Crystal record: Ni2TeSe6 (P-31m)

Ni2TeSe6 was modelled from Pd2TeSe6 (P-31m) by replacing Pd by Ni.

Method
PBEsol: plane-wave DFT (our DFT code), gave the structure
TM: meta-GGA DFT (VASP), relaxed for itself

Computing times, on virtual CPUs of a shared AMD EPYC server
Method | k-points | One run
PBEsol (our DFT code) | 5×5×6 | 20 s on 1 CPU
TM (VASP) | 5×5×6 | not given
PBEsol+DMFT (w2dynamics) | 8×6×6 | not given
One run is the wall time to compute the 9-atom cell from scratch, at fixed geometry with those k-points, plus any analysis of its bands, orbitals and charges, which differs between methods. DMFT's k-points and times are for primitive cells, which can have fewer atoms, and one run covers its bands and all the iterations of its loop.

The properties listed below are for a state with no moment on Ni. TM is Tao and Mo's meta-GGA, which comes from an expansion of the density matrix. The density of states is a broadened average over interpolated bands, and can be 20% or more from the value at the Fermi level itself. A review of the runs doubts the density of states and volume per atom from TM (VASP), as this method may have relaxed the cell to another structure than the given one.

Properties
Property | PBEsol | TM
Formation energy (eV/atom) | −0.168 | −0.137
Volume per atom (Å³) | 19.66 | 20.97
Bulk modulus (GPa) | 72 | n/a
Density of states at E_F (states/eV per atom) | 0.52 | 0.43
Shear modulus (GPa) | 25 | n/a
Debye temperature from elasticity (K) | 240 | n/a
Highest phonon at Γ (cm⁻¹) | 233 | n/a

It has no band gap in PBEsol, and the states at the Fermi level are mainly Se p and Ni d. r2SCAN in our DFT code has no result, as it relaxes the crystal to another structure. The hybrid HSE06 in our DFT code has no result, as it relaxes the crystal to another structure. Dynamical mean-field theory (PBEsol+DMFT in w2dynamics; U = 8.5 eV and J = 0.93 eV on Ni d; a static U of 3 eV on Se p and 2 eV on Te p) describes the paramagnet at 600 K. Such results depend on U and J, and some true Mott insulators stay metals. The paramagnet is a Fermi liquid. It has a mass enhancement of 1.2 and no large unscreened d moment.

Stability
At 0 K, PBEsol finds no imaginary vibration at the zone centre.

Structure
The crystal is trigonal (P-31m). Its primitive cell in POSCAR format:
Ni2TeSe6
1.0
6.4679 0 0
-3.2339 5.6013 0
0 0 4.8837
Se Ni Te
6 2 1
Direct
0.3758 0 0.2731
0.6242 0 0.7269
0 0.3758 0.2731
0 0.6242 0.7269
0.6242 0.6242 0.2731
0.3758 0.3758 0.7269
0.3333 0.6667 0
0.6667 0.3333 0
0 0 0